Relaxed structures: BaLaNO

Films of BaLaNO were cut with (010) or (100) faces. Each has the bulk's composition, and bare surfaces. Indices refer to the conventional cell of the ordered crystal (Pca21). The in-plane lattice was held at the bulk's, and all atoms relaxed.

BaLaNO (Pca21), relaxed in r2SCAN+rVV10 (doubtful: it relaxed to a cell whose proportions differ from the given one's by over 8%):
{"group": "Pca2_1", "cell": {"a": 7.561, "b": 8.692, "c": 5.612}, "sites": [["Ba", "4a", 0.0858, 0.1307, 0.0302], ["La", "4a", 0.0864, 0.6182, 0.0221], ["N", "4a", 0.0945, 0.608, 0.586], ["O", "4a", 0.0675, 0.1402, 0.551]]}

The (010) surface of BaLaNO (Pca21), 8.6 Å film, relaxed in HSE06:
16
Lattice="6.0192 0 0 0 7.3432 0 0 0 19.2985" pbc="T T F"
Ba 2.983 4.256 6.512
Ba 5.993 6.759 6.512
O 5.495 4.355 6.795
O 2.486 6.66 6.795
La 2.997 0.607 8.659
N 5.442 0.665 8.66
N 2.433 3.007 8.66
La 6.007 3.064 8.659
La 2.997 4.279 10.64
N 5.442 4.336 10.638
N 2.433 6.679 10.638
La 6.007 6.736 10.64
O 5.495 0.683 12.503
O 2.486 2.989 12.503
Ba 2.983 0.585 12.786
Ba 5.993 3.087 12.786

The (010) surface of BaLaNO (Pca21), 8.6 Å film, relaxed in PBEsol:
16
Lattice="5.7931 0 0 0 7.383 0 0 0 19.2985" pbc="T T F"
Ba 2.809 4.276 6.49
Ba 5.706 6.799 6.49
O 5.343 4.389 6.789
O 2.446 6.685 6.789
La 2.844 0.613 8.653
N 5.286 0.658 8.656
N 2.39 3.034 8.656
La 5.74 3.078 8.653
La 2.844 4.305 10.645
N 5.286 4.35 10.643
N 2.39 6.725 10.643
La 5.74 6.77 10.645
O 5.343 0.698 12.509
O 2.446 2.994 12.509
Ba 2.809 0.584 12.809
Ba 5.706 3.107 12.809

The (010) surface of BaLaNO (Pca21), 8.6 Å film, relaxed in r2SCAN:
16
Lattice="5.7186 0 0 0 7.5235 0 0 0 19.2985" pbc="T T F"
Ba 2.714 4.36 6.441
Ba 5.573 6.925 6.441
O 5.35 4.462 6.728
O 2.491 6.823 6.728
La 2.768 0.626 8.636
N 5.241 0.668 8.647
N 2.382 3.094 8.647
La 5.628 3.135 8.636
La 2.768 4.388 10.662
N 5.241 4.43 10.652
N 2.382 6.855 10.652
La 5.628 6.897 10.662
O 5.35 0.7 12.571
O 2.491 3.062 12.571
Ba 2.714 0.599 12.857
Ba 5.573 3.163 12.857

The (010) surface of BaLaNO (Pca21), 8.6 Å film, relaxed in r2SCAN+rVV10:
16
Lattice="5.6151 0 0 0 7.5581 0 0 0 19.2985" pbc="T T F"
Ba 2.621 4.379 6.428
Ba 5.428 6.958 6.428
O 5.303 4.485 6.719
O 2.496 6.852 6.719
La 2.683 0.63 8.632
N 5.176 0.669 8.645
N 2.368 3.11 8.645
La 5.49 3.149 8.632
La 2.683 4.409 10.666
N 5.176 4.448 10.653
N 2.368 6.889 10.653
La 5.49 6.928 10.666
O 5.303 0.706 12.579
O 2.496 3.073 12.579
Ba 2.621 0.6 12.871
Ba 5.428 3.179 12.871

The (100) surface of BaLaNO (Pca21), 11.1 Å film, relaxed in r2SCAN+rVV10:
24
Lattice="8.6925 0 0 0 5.6151 0 0 0 21.7873" pbc="T T F"
Ba 7.532 2.687 6.407
La 3.311 2.749 6.489
N 3.388 4.943 6.659
O 7.448 5.152 6.777
O 1.198 2.578 7.553
N 5.269 2.45 7.749
Ba 1.107 5.467 7.771
La 5.365 5.468 7.805
Ba 1.128 2.663 10.217
La 5.382 2.707 10.236
N 5.289 5.142 10.243
O 1.214 5.341 10.42
O 7.479 2.534 11.368
N 3.404 2.334 11.544
La 3.311 5.515 11.551
Ba 7.565 5.47 11.571
La 3.328 2.661 13.982
Ba 7.585 2.659 14.016
N 3.424 5.257 14.039
O 7.495 5.386 14.234
O 1.244 2.344 15.01
N 5.305 2.136 15.128
La 5.382 5.557 15.298
Ba 1.161 5.495 15.38
